Relaxed structures: GeO2

In GeO2, one O atom in 24 (site 2 of 3) was replaced by P or Se. All runs used one cell of 36 atoms, in which the atoms and the lattice relaxed.

GeO2 (Ama2), relaxed in HISS:
{"group": "Ama2", "cell": {"a": 8.649, "b": 9.078, "c": 5.144}, "sites": [["Ge", "8c", 0.0632, 0.3357, 0.5002], ["O", "4a", 0, 0, 0.8678], ["O", "4b", 0.25, 0.3459, 0.6159], ["O", "8c", 0.056, 0.2039, 0.2596]]}

P substituting for O (site 2 of 3) in GeO2 (Ama2), 1 in 24, spin-polarized, relaxed in HSE06:
36
Lattice="8.8426 0 0 0 -4.61 7.6942 0 -4.4741 -7.6149" pbc="T T T"
O 0.045 -4.57 -3.248
O 4.376 -4.57 -3.248
Ge 0.586 -6.054 -2.516
Ge 3.835 -6.054 -2.516
Ge 5.05 -3.124 -2.54
Ge 8.214 -3.124 -2.54
O 2.211 -5.985 -1.896
O 6.632 -3.351 -1.845
O 0.49 -2.698 -1.272
O 3.931 -2.698 -1.272
O 4.915 -6.375 -1.195
O 8.349 -6.375 -1.195
Ge 0.577 -1.481 -0.036
Ge 3.844 -1.481 -0.036
Ge 4.991 -7.583 0.053
Ge 8.273 -7.583 0.053
O 6.632 -7.72 0.616
O 2.211 -1.419 0.562
O 4.895 -1.818 1.305
O 8.369 -1.818 1.305
O 0.471 -7.216 1.399
O 3.95 -7.216 1.399
O 4.761 -4.601 1.893
O 8.502 -4.601 1.893
Ge 5.044 -3.015 2.552
Ge 8.22 -3.015 2.552
Ge 0.378 -6.013 2.666
Ge 4.043 -6.013 2.666
O 6.632 -2.855 3.244
O 0.528 -2.794 3.846
O 3.893 -2.794 3.846
O 5.185 -6.551 3.894
O 8.078 -6.551 3.894
P 2.211 -5.49 3.937
O 0.031 -4.59 6.962
O 4.391 -4.59 6.962

P substituting for O (site 2 of 3) in GeO2 (Ama2), 1 in 24, spin-polarized, relaxed in PBEsol:
36
Lattice="8.7837 0 0 0 -4.565 7.6113 0 -4.4083 -7.5196" pbc="T T T"
O 0.045 -4.521 -3.283
O 4.347 -4.521 -3.283
Ge 0.583 -5.983 -2.474
Ge 3.809 -5.983 -2.474
Ge 5.016 -3.085 -2.511
Ge 8.16 -3.085 -2.511
O 2.196 -5.916 -1.784
O 6.588 -3.317 -1.759
O 0.552 -2.718 -1.253
O 3.84 -2.718 -1.253
O 4.944 -6.245 -1.167
O 8.232 -6.245 -1.167
Ge 0.578 -1.459 -0.033
Ge 3.814 -1.459 -0.033
Ge 4.958 -7.487 0.072
Ge 8.217 -7.487 0.072
O 2.196 -1.391 0.643
O 6.588 -7.638 0.706
O 4.924 -1.738 1.293
O 8.251 -1.738 1.293
O 0.534 -7.176 1.403
O 3.857 -7.176 1.403
O 4.731 -4.557 1.794
O 8.444 -4.557 1.794
Ge 5.014 -2.985 2.518
Ge 8.161 -2.985 2.518
Ge 0.401 -5.933 2.65
Ge 3.99 -5.933 2.65
O 6.588 -2.838 3.281
O 0.576 -2.826 3.803
O 3.816 -2.826 3.803
O 5.192 -6.432 3.862
O 7.983 -6.432 3.862
P 2.196 -5.358 3.961
O 0.035 -4.541 6.807
O 4.357 -4.541 6.807

P substituting for O (site 2 of 3) in GeO2 (Ama2), 1 in 24, spin-polarized, relaxed in r2SCAN:
36
Lattice="8.7967 0 0 0 -4.5622 7.5939 0 -4.4205 -7.5113" pbc="T T T"
O 0.044 -4.521 -3.261
O 4.354 -4.521 -3.261
Ge 0.586 -5.984 -2.479
Ge 3.813 -5.984 -2.479
Ge 5.027 -3.093 -2.506
Ge 8.168 -3.093 -2.506
O 2.199 -5.911 -1.82
O 6.598 -3.329 -1.78
O 4.925 -6.262 -1.17
O 8.27 -6.262 -1.17
O 0.52 -2.711 -1.244
O 3.878 -2.711 -1.244
Ge 0.577 -1.458 -0.037
Ge 3.821 -1.458 -0.037
Ge 4.968 -7.497 0.059
Ge 8.227 -7.497 0.059
O 2.199 -1.384 0.601
O 6.598 -7.645 0.662
O 4.907 -1.753 1.292
O 8.288 -1.753 1.292
O 0.505 -7.173 1.394
O 3.894 -7.173 1.394
O 4.733 -4.555 1.813
O 8.462 -4.555 1.813
Ge 5.022 -2.984 2.514
Ge 8.173 -2.984 2.514
Ge 0.389 -5.942 2.638
Ge 4.009 -5.942 2.638
O 6.598 -2.843 3.249
O 0.555 -2.801 3.797
O 3.844 -2.801 3.797
O 5.188 -6.446 3.852
O 8.007 -6.446 3.852
P 2.199 -5.422 3.937
O 0.029 -4.539 6.81
O 4.369 -4.539 6.81

P substituting for O (site 2 of 3) in GeO2 (Ama2), 1 in 24, spin-polarized, relaxed in HISS:
36
Lattice="8.8369 0 0 0 -4.6148 7.7034 0 -4.4752 -7.6219" pbc="T T T"
O 0.044 -4.574 -3.214
O 4.375 -4.574 -3.214
Ge 0.585 -6.058 -2.518
Ge 3.833 -6.058 -2.518
Ge 5.048 -3.127 -2.544
Ge 8.208 -3.127 -2.544
O 2.209 -5.986 -1.94
O 6.628 -3.352 -1.883
O 0.455 -2.672 -1.277
O 3.963 -2.672 -1.277
O 4.877 -6.399 -1.191
O 8.378 -6.399 -1.191
Ge 0.575 -1.479 -0.04
Ge 3.844 -1.479 -0.04
Ge 4.988 -7.583 0.058
Ge 8.267 -7.583 0.058
O 2.209 -1.409 0.507
O 6.628 -7.701 0.583
O 4.85 -1.851 1.308
O 8.406 -1.851 1.308
O 0.445 -7.199 1.402
O 3.974 -7.199 1.402
O 4.754 -4.605 1.937
O 8.502 -4.605 1.937
Ge 5.037 -3.019 2.557
Ge 8.218 -3.019 2.557
Ge 0.375 -6.021 2.673
Ge 4.044 -6.021 2.673
O 6.628 -2.851 3.204
O 5.159 -6.58 3.896
O 8.096 -6.58 3.896
P 2.209 -5.517 3.92
O 0.499 -2.779 3.857
O 3.919 -2.779 3.857
O 0.015 -4.595 7.012
O 4.403 -4.595 7.012

Se substituting for O (site 2 of 3) in GeO2 (Ama2), 1 in 24, relaxed in HSE06:
36
Lattice="8.8834 0 0 0 -4.5754 7.7151 0 -4.4925 -7.6666" pbc="T T T"
O 0.024 -4.549 -3.279
O 4.418 -4.549 -3.279
Ge 0.59 -6.031 -2.561
Ge 3.852 -6.031 -2.561
Ge 5.079 -3.111 -2.548
Ge 8.247 -3.111 -2.548
O 2.221 -5.953 -1.96
O 6.663 -3.338 -1.858
O 0.465 -2.708 -1.26
O 3.976 -2.708 -1.26
O 4.913 -6.349 -1.22
O 8.412 -6.349 -1.22
Ge 5.015 -7.575 0.004
Ge 8.31 -7.575 0.004
Ge 0.582 -1.486 -0.034
Ge 3.86 -1.486 -0.034
O 6.663 -7.721 0.543
O 2.221 -1.433 0.549
O 4.908 -1.798 1.315
O 8.418 -1.798 1.315
O 0.428 -7.215 1.385
O 4.014 -7.215 1.385
O 4.772 -4.576 1.889
O 8.553 -4.576 1.889
Ge 0.325 -6.018 2.645
Ge 4.117 -6.018 2.645
Ge 5.064 -2.994 2.563
Ge 8.261 -2.994 2.563
O 6.663 -2.854 3.235
O 5.231 -6.487 3.916
O 8.094 -6.487 3.916
Se 2.221 -5.674 3.915
O 0.507 -2.757 3.866
O 3.935 -2.757 3.866
O 0.052 -4.556 6.976
O 4.389 -4.556 6.976

Se substituting for O (site 2 of 3) in GeO2 (Ama2), 1 in 24, relaxed in PBEsol:
36
Lattice="8.8321 0 0 0 -4.5284 7.6425 0 -4.4383 -7.5897" pbc="T T T"
O 0.019 -4.497 -3.319
O 4.397 -4.497 -3.319
Ge 0.588 -5.962 -2.534
Ge 3.828 -5.962 -2.534
Ge 5.049 -3.071 -2.52
Ge 8.199 -3.071 -2.52
O 2.208 -5.88 -1.863
O 6.624 -3.297 -1.773
O 4.945 -6.23 -1.207
O 8.303 -6.23 -1.207
O 0.524 -2.732 -1.24
O 3.892 -2.732 -1.24
Ge 4.988 -7.49 0.007
Ge 8.26 -7.49 0.007
Ge 0.582 -1.469 -0.029
Ge 3.834 -1.469 -0.029
O 6.624 -7.652 0.618
O 2.208 -1.411 0.631
O 4.943 -1.722 1.303
O 8.305 -1.722 1.303
O 0.482 -7.183 1.38
O 3.934 -7.183 1.38
O 4.739 -4.53 1.797
O 8.509 -4.53 1.797
Ge 5.038 -2.962 2.537
Ge 8.21 -2.962 2.537
Ge 0.337 -5.95 2.623
Ge 4.079 -5.95 2.623
O 6.624 -2.84 3.278
O 0.557 -2.774 3.825
O 3.859 -2.774 3.825
O 5.243 -6.367 3.89
O 8.005 -6.367 3.89
Se 2.208 -5.609 3.936
O 0.062 -4.509 6.832
O 4.354 -4.509 6.832

Se substituting for O (site 2 of 3) in GeO2 (Ama2), 1 in 24, relaxed in r2SCAN:
36
Lattice="8.8406 0 0 0 -4.5278 7.6233 0 -4.4421 -7.5732" pbc="T T T"
O 0.02 -4.498 -3.294
O 4.401 -4.498 -3.294
Ge 0.59 -5.961 -2.53
Ge 3.831 -5.961 -2.53
Ge 5.057 -3.078 -2.513
Ge 8.204 -3.078 -2.513
O 2.21 -5.875 -1.891
O 6.63 -3.31 -1.793
O 4.924 -6.242 -1.202
O 8.336 -6.242 -1.202
O 0.495 -2.724 -1.231
O 3.926 -2.724 -1.231
Ge 4.994 -7.495 0.003
Ge 8.267 -7.495 0.003
Ge 0.582 -1.466 -0.032
Ge 3.838 -1.466 -0.032
O 6.63 -7.655 0.581
O 2.21 -1.404 0.592
O 4.922 -1.735 1.303
O 8.339 -1.735 1.303
O 0.457 -7.174 1.377
O 3.964 -7.174 1.377
O 4.746 -4.53 1.814
O 8.515 -4.53 1.814
Ge 5.044 -2.962 2.531
Ge 8.217 -2.962 2.531
Ge 0.331 -5.952 2.616
Ge 4.089 -5.952 2.616
O 6.63 -2.841 3.245
O 0.535 -2.759 3.819
O 3.885 -2.759 3.819
O 5.232 -6.381 3.882
O 8.029 -6.381 3.882
Se 2.21 -5.616 3.909
O 0.057 -4.508 6.833
O 4.364 -4.508 6.833

Se substituting for O (site 2 of 3) in GeO2 (Ama2), 1 in 24, relaxed in HISS:
36
Lattice="8.8761 0 0 0 -4.5783 7.7224 0 -4.4964 -7.6745" pbc="T T T"
O 0.029 -4.554 -3.247
O 4.409 -4.554 -3.247
Ge 0.589 -6.038 -2.563
Ge 3.849 -6.038 -2.563
Ge 5.075 -3.116 -2.554
Ge 8.239 -3.116 -2.554
O 2.219 -5.962 -2.004
O 6.657 -3.348 -1.901
O 0.43 -2.678 -1.269
O 4.008 -2.678 -1.269
O 4.875 -6.374 -1.218
O 8.439 -6.374 -1.218
Ge 5.011 -7.574 0.008
Ge 8.303 -7.574 0.008
Ge 0.579 -1.483 -0.039
Ge 3.859 -1.483 -0.039
O 6.657 -7.703 0.509
O 2.219 -1.426 0.492
O 4.862 -1.831 1.317
O 8.452 -1.831 1.317
O 0.402 -7.196 1.386
O 4.036 -7.196 1.386
O 4.76 -4.58 1.932
O 8.554 -4.58 1.932
Ge 5.056 -2.998 2.566
Ge 8.258 -2.998 2.566
Ge 0.326 -6.025 2.652
Ge 4.112 -6.025 2.652
O 6.657 -2.852 3.192
O 5.204 -6.517 3.913
O 8.11 -6.517 3.913
Se 2.219 -5.695 3.901
O 0.476 -2.741 3.876
O 3.962 -2.741 3.876
O 0.038 -4.557 7.025
O 4.4 -4.557 7.025
